Relaxed structures: K2TiCl6

In K2TiCl6, every K atom was replaced by Na, Rb or Cs. Each began in the structure of K2TiCl6, and the atoms and the lattice relaxed within its symmetry.

Cs2TiCl6 (Fm-3m), relaxed in PBEsol (VASP):
{"group": "Fm-3m", "cell": {"a": 10.179}, "sites": [["Cl", "24e", 0, 0, 0.2299], ["Cs", "8c", 0.25, 0.25, 0.25], ["Ti", "4a", 0, 0, 0]]}

Rb2TiCl6 (Fm-3m), held on the lattice of K2TiCl6, relaxed in PBEsol (VASP):
{"group": "Fm-3m", "cell": {"a": 9.716}, "sites": [["Cl", "24e", 0, 0, 0.24], ["Rb", "8c", 0.25, 0.25, 0.25], ["Ti", "4a", 0, 0, 0]]}
